Relaxed structures: Ta3Ru

One point defect at a time was put into Ta3Ru: Ta-on-Ru antisite; Ta vacancy (next to 4 Ru and 4 Ta). The perfect cell has 32 atoms. Its lattice was held, and the atoms relaxed.

Ta3Ru (Fm-3m), relaxed in r2SCAN:
{"group": "Fm-3m", "cell": {"a": 6.43}, "sites": [["Ru", "4b", 0, 0, 0.5], ["Ta", "4a", 0, 0, 0], ["Ta", "8c", 0.25, 0.25, 0.25]]}

Ta3Ru (Fm-3m), relaxed in PBEsol:
{"group": "Fm-3m", "cell": {"a": 6.392}, "sites": [["Ru", "4b", 0, 0, 0.5], ["Ta", "4a", 0, 0, 0], ["Ta", "8c", 0.25, 0.25, 0.25]]}

A neutral Ta-on-Ru antisite in Ta3Ru (Fm-3m), 32-atom cell, relaxed in r2SCAN:
{"group": "Fm-3m", "cell": {"a": 12.859}, "sites": [["Ru", "4a", 0, 0, 0], ["Ru", "24d", 0, 0.25, 0.25], ["Ta", "4b", 0, 0, 0.5], ["Ta", "8c", 0.25, 0.25, 0.25], ["Ta", "24e", 0, 0, 0.2518], ["Ta", "32f", 0.1244, 0.1244, 0.1244], ["Ta", "32f", 0.1272, 0.1272, 0.3728]]}

A neutral Ta-on-Ru antisite in Ta3Ru (Fm-3m), 32-atom cell, relaxed in PBEsol:
{"group": "Fm-3m", "cell": {"a": 12.784}, "sites": [["Ru", "4a", 0, 0, 0], ["Ru", "24d", 0, 0.25, 0.25], ["Ta", "4b", 0, 0, 0.5], ["Ta", "8c", 0.25, 0.25, 0.25], ["Ta", "24e", 0, 0, 0.2514], ["Ta", "32f", 0.1244, 0.1244, 0.1244], ["Ta", "32f", 0.127, 0.127, 0.373]]}

A neutral Ta vacancy (next to 4 Ru and 4 Ta) in Ta3Ru (Fm-3m), 32-atom cell, relaxed in r2SCAN:
{"group": "F-43m", "cell": {"a": 12.859}, "sites": [["Ru", "16e", 0.1278, 0.1278, 0.8722], ["Ru", "16e", 0.1278, 0.1278, 0.3722], ["Ta", "4b", 0, 0, 0.5], ["Ta", "4c", 0.25, 0.25, 0.25], ["Ta", "4d", 0.25, 0.25, 0.75], ["Ta", "16e", 0.1166, 0.1166, 0.1166], ["Ta", "16e", 0.1242, 0.1242, 0.6242], ["Ta", "24f", 0, 0, 0.2518], ["Ta", "24g", 0.0014, 0.25, 0.25]]}

A neutral Ta vacancy (next to 4 Ru and 4 Ta) in Ta3Ru (Fm-3m), 32-atom cell, relaxed in PBEsol:
{"group": "F-43m", "cell": {"a": 12.784}, "sites": [["Ru", "16e", 0.1274, 0.1274, 0.8726], ["Ru", "16e", 0.1275, 0.1275, 0.3725], ["Ta", "4b", 0, 0, 0.5], ["Ta", "4c", 0.25, 0.25, 0.25], ["Ta", "4d", 0.25, 0.25, 0.75], ["Ta", "16e", 0.1171, 0.3829, 0.3829], ["Ta", "16e", 0.1244, 0.1244, 0.6244], ["Ta", "24f", 0, 0, 0.2516], ["Ta", "24g", 0.0014, 0.25, 0.25]]}
